Relaxed structures: Ti3Pd5

In Ti3Pd5, one Ti atom in 12 (next to 9 Pd and 5 Ti) was replaced by Mn or Ta. All runs used one cell of 32 atoms, in which the atoms and the lattice relaxed.

Mn substituting for Ti (next to 9 Pd and 5 Ti) in Ti3Pd5 (P4/mmm), 1 in 12, spin-polarized, relaxed in r2SCAN:
{"group": "I4mm", "cell": {"a": 6.516, "c": 23.087}, "sites": [["Mn", "2a", 0, 0, 0.9374], ["Pd", "2a", 0, 0, 0.1918], ["Pd", "2a", 0, 0, 0.3102], ["Pd", "2a", 0, 0, 0.689], ["Pd", "2a", 0, 0, 0.8069], ["Pd", "4b", 0, 0.5, 0.1905], ["Pd", "4b", 0, 0.5, 0.3093], ["Pd", "8c", 0.2348, 0.2348, 0.5008], ["Pd", "8c", 0.2456, 0.2456, 0.1209], ["Pd", "8c", 0.2484, 0.2484, 0.8788], ["Ti", "2a", 0, 0, 0.0644], ["Ti", "2a", 0, 0, 0.4289], ["Ti", "2a", 0, 0, 0.5702], ["Ti", "4b", 0, 0.5, 0.0676], ["Ti", "4b", 0, 0.5, 0.4319], ["Ti", "8c", 0.2499, 0.2499, 0.7502]]}

Mn substituting for Ti (next to 9 Pd and 5 Ti) in Ti3Pd5 (P4/mmm), 1 in 12, spin-polarized, relaxed in PBEsol:
{"group": "I4mm", "cell": {"a": 6.479, "c": 22.815}, "sites": [["Mn", "2a", 0, 0, 0.4374], ["Pd", "2a", 0, 0, 0.1886], ["Pd", "2a", 0, 0, 0.3072], ["Pd", "2a", 0, 0, 0.6922], ["Pd", "2a", 0, 0, 0.8114], ["Pd", "4b", 0, 0.5, 0.1902], ["Pd", "4b", 0, 0.5, 0.3097], ["Pd", "8c", 0.2359, 0.2359, 0.0005], ["Pd", "8c", 0.2447, 0.2447, 0.6209], ["Pd", "8c", 0.2463, 0.2463, 0.3789], ["Ti", "2a", 0, 0, 0.0702], ["Ti", "2a", 0, 0, 0.5628], ["Ti", "2a", 0, 0, 0.9289], ["Ti", "4b", 0, 0.5, 0.0677], ["Ti", "4b", 0, 0.5, 0.432], ["Ti", "8c", 0.25, 0.25, 0.7502]]}

Ta substituting for Ti (next to 9 Pd and 5 Ti) in Ti3Pd5 (P4/mmm), 1 in 12, relaxed in r2SCAN:
{"group": "I4mm", "cell": {"a": 6.572, "c": 22.864}, "sites": [["Pd", "2a", 0, 0, 0.1909], ["Pd", "2a", 0, 0, 0.311], ["Pd", "2a", 0, 0, 0.6898], ["Pd", "2a", 0, 0, 0.8089], ["Pd", "4b", 0, 0.5, 0.1901], ["Pd", "4b", 0, 0.5, 0.3096], ["Pd", "8c", 0.2462, 0.2462, 0.4998], ["Pd", "8c", 0.2471, 0.2471, 0.8784], ["Pd", "8c", 0.249, 0.249, 0.1212], ["Ta", "2a", 0, 0, 0.4319], ["Ti", "2a", 0, 0, 0.0689], ["Ti", "2a", 0, 0, 0.5692], ["Ti", "2a", 0, 0, 0.933], ["Ti", "4b", 0, 0.5, 0.0687], ["Ti", "4b", 0, 0.5, 0.4314], ["Ti", "8c", 0.2499, 0.2499, 0.7498]]}

Ta substituting for Ti (next to 9 Pd and 5 Ti) in Ti3Pd5 (P4/mmm), 1 in 12, relaxed in PBEsol:
{"group": "I4mm", "cell": {"a": 6.54, "c": 22.621}, "sites": [["Pd", "2a", 0, 0, 0.1895], ["Pd", "2a", 0, 0, 0.3092], ["Pd", "2a", 0, 0, 0.6905], ["Pd", "2a", 0, 0, 0.8112], ["Pd", "4b", 0, 0.5, 0.1898], ["Pd", "4b", 0, 0.5, 0.3099], ["Pd", "8c", 0.2477, 0.2477, 0.3782], ["Pd", "8c", 0.2495, 0.2495, 0.6214], ["Pd", "8c", 0.2498, 0.2498, 0.9998], ["Ta", "2a", 0, 0, 0.9326], ["Ti", "2a", 0, 0, 0.0689], ["Ti", "2a", 0, 0, 0.4325], ["Ti", "2a", 0, 0, 0.5691], ["Ti", "4b", 0, 0.5, 0.0687], ["Ti", "4b", 0, 0.5, 0.4314], ["Ti", "8c", 0.2499, 0.2499, 0.2498]]}

Ta substituting for Ti (next to 9 Pd and 5 Ti) in Ti3Pd5 (P4/mmm), 1 in 12, relaxed in HSE06:
{"group": "I4mm", "cell": {"a": 6.548, "c": 22.931}, "sites": [["Pd", "2a", 0, 0, 0.1914], ["Pd", "2a", 0, 0, 0.311], ["Pd", "2a", 0, 0, 0.6896], ["Pd", "2a", 0, 0, 0.8081], ["Pd", "4b", 0, 0.5, 0.1904], ["Pd", "4b", 0, 0.5, 0.3094], ["Pd", "8c", 0.2375, 0.2375, 0.4999], ["Pd", "8c", 0.2451, 0.2451, 0.8787], ["Pd", "8c", 0.2475, 0.2475, 0.1209], ["Ta", "2a", 0, 0, 0.4303], ["Ti", "2a", 0, 0, 0.0687], ["Ti", "2a", 0, 0, 0.5705], ["Ti", "2a", 0, 0, 0.9338], ["Ti", "4b", 0, 0.5, 0.0686], ["Ti", "4b", 0, 0.5, 0.4314], ["Ti", "8c", 0.2498, 0.2498, 0.7497]]}
